Relaxed structures: Zr2MoAg

In Zr2MoAg, every Ag atom was replaced by Mg or Rh. Each began in the structure of Zr2MoAg, and the atoms and the lattice relaxed within its symmetry.

Zr2MoAg (P4/mmm), relaxed in mBEEF (VASP):
{"group": "P4/mmm", "cell": {"a": 3.382, "c": 6.725}, "sites": [["Ag", "1d", 0.5, 0.5, 0.5], ["Mo", "1c", 0.5, 0.5, 0], ["Zr", "2g", 0, 0, 0.229]]}

Zr2MoAg (P4/mmm), relaxed in SCAN (GPAW):
{"group": "P4/mmm", "cell": {"a": 3.393, "c": 6.677}, "sites": [["Ag", "1d", 0.5, 0.5, 0.5], ["Mo", "1c", 0.5, 0.5, 0], ["Zr", "2g", 0, 0, 0.2315]]}

Zr2MoMg (P4/mmm), relaxed in mBEEF (VASP):
{"group": "P4/mmm", "cell": {"a": 3.419, "c": 6.938}, "sites": [["Mg", "1d", 0.5, 0.5, 0.5], ["Mo", "1c", 0.5, 0.5, 0], ["Zr", "2g", 0, 0, 0.2181]]}

Zr2MoMg (P4/mmm), relaxed in SCAN (GPAW):
{"group": "P4/mmm", "cell": {"a": 3.432, "c": 6.962}, "sites": [["Mg", "1d", 0.5, 0.5, 0.5], ["Mo", "1c", 0.5, 0.5, 0], ["Zr", "2g", 0, 0, 0.2179]]}

Zr2MoRh (P4/mmm), relaxed in mBEEF (VASP):
{"group": "P4/mmm", "cell": {"a": 3.289, "c": 6.583}, "sites": [["Mo", "1c", 0.5, 0.5, 0], ["Rh", "1d", 0.5, 0.5, 0.5], ["Zr", "2g", 0, 0, 0.2483]]}

Zr2MoRh (P4/mmm), relaxed in SCAN (GPAW):
{"group": "P4/mmm", "cell": {"a": 3.297, "c": 6.6}, "sites": [["Mo", "1c", 0.5, 0.5, 0], ["Rh", "1d", 0.5, 0.5, 0.5], ["Zr", "2g", 0, 0, 0.2492]]}

Zr2MoRh (P4/mmm), held on the lattice of Zr2MoAg, relaxed in r2SCAN (our DFT code):
{"group": "P4/mmm", "cell": {"a": 3.399, "c": 6.731}, "sites": [["Mo", "1c", 0.5, 0.5, 0], ["Rh", "1d", 0.5, 0.5, 0.5], ["Zr", "2g", 0, 0, 0.2485]]}

Zr2MoRh (P4/mmm), held on the lattice of Zr2MoAg, relaxed in PBEsol (our DFT code):
{"group": "P4/mmm", "cell": {"a": 3.371, "c": 6.619}, "sites": [["Mo", "1c", 0.5, 0.5, 0], ["Rh", "1d", 0.5, 0.5, 0.5], ["Zr", "2g", 0, 0, 0.2491]]}

Zr2MoRh (P4/mmm), held on the lattice of Zr2MoAg, relaxed in mBEEF (VASP):
{"group": "P4/mmm", "cell": {"a": 3.382, "c": 6.723}, "sites": [["Mo", "1c", 0.5, 0.5, 0], ["Rh", "1d", 0.5, 0.5, 0.5], ["Zr", "2g", 0, 0, 0.2475]]}

Zr2MoRh (P4/mmm), held on the lattice of Zr2MoAg, relaxed in SCAN (GPAW):
{"group": "P4/mmm", "cell": {"a": 3.393, "c": 6.677}, "sites": [["Mo", "1c", 0.5, 0.5, 0], ["Rh", "1d", 0.5, 0.5, 0.5], ["Zr", "2g", 0, 0, 0.2488]]}
